Relaxed structures: Ga2AlAs3

In Ga2AlAs3, every Al atom was replaced by B or In. Each began in the structure of Ga2AlAs3, and the atoms and the lattice relaxed within its symmetry.

Ga2AlAs3 (Cmc21), relaxed in r2SCAN (VASP):
{"group": "Cmc2_1", "cell": {"a": 4.003, "b": 20.755, "c": 6.59}, "sites": [["Al", "4a", 0, 0.0557, 0.001], ["As", "4a", 0, 0.0556, 0.6272], ["As", "4a", 0, 0.2777, 0.1256], ["As", "4a", 0, 0.389, 0.626], ["Ga", "4a", 0, 0.2778, 0.4996], ["Ga", "4a", 0, 0.3888, 0.9998]]}

Ga2AlAs3 (Cmc21), relaxed in PBEsol (VASP):
{"group": "Cmc2_1", "cell": {"a": 4.003, "b": 20.747, "c": 6.583}, "sites": [["Al", "4a", 0, 0.4443, 0.9991], ["As", "4a", 0, 0.1112, 0.3736], ["As", "4a", 0, 0.2224, 0.8743], ["As", "4a", 0, 0.4441, 0.3736], ["Ga", "4a", 0, 0.1114, 0], ["Ga", "4a", 0, 0.2223, 0.5002]]}

Ga2BAs3 (Cmc21), relaxed in r2SCAN (VASP):
{"group": "Cmc2_1", "cell": {"a": 3.766, "b": 19.909, "c": 6.241}, "sites": [["As", "4a", 0, 0.0448, 0.657], ["As", "4a", 0, 0.28, 0.1141], ["As", "4a", 0, 0.4019, 0.6064], ["B", "4a", 0, 0.049, 0.0046], ["Ga", "4a", 0, 0.2838, 0.4967], ["Ga", "4a", 0, 0.3965, 0.0003]]}

Ga2BAs3 (Cmc21), relaxed in PBEsol (VASP):
{"group": "Cmc2_1", "cell": {"a": 3.754, "b": 19.883, "c": 6.222}, "sites": [["As", "4a", 0, 0.0974, 0.3947], ["As", "4a", 0, 0.2199, 0.8867], ["As", "4a", 0, 0.4555, 0.3415], ["B", "4a", 0, 0.451, 0.9953], ["Ga", "4a", 0, 0.1032, 0], ["Ga", "4a", 0, 0.2157, 0.5028]]}

Ga2InAs3 (Cmc21), relaxed in r2SCAN (VASP):
{"group": "Cmc2_1", "cell": {"a": 4.092, "b": 21.354, "c": 6.749}, "sites": [["As", "4a", 0, 0.0612, 0.6098], ["As", "4a", 0, 0.2768, 0.1314], ["As", "4a", 0, 0.3817, 0.637], ["Ga", "4a", 0, 0.2753, 0.5019], ["Ga", "4a", 0, 0.3842, 0.0007], ["In", "4a", 0, 0.0571, 0.9982]]}

Ga2InAs3 (Cmc21), relaxed in PBEsol (VASP):
{"group": "Cmc2_1", "cell": {"a": 4.089, "b": 21.316, "c": 6.736}, "sites": [["As", "4a", 0, 0.1182, 0.3631], ["As", "4a", 0, 0.2233, 0.8686], ["As", "4a", 0, 0.4389, 0.3902], ["Ga", "4a", 0, 0.1157, 0.9989], ["Ga", "4a", 0, 0.2248, 0.4982], ["In", "4a", 0, 0.4429, 0.0018]]}
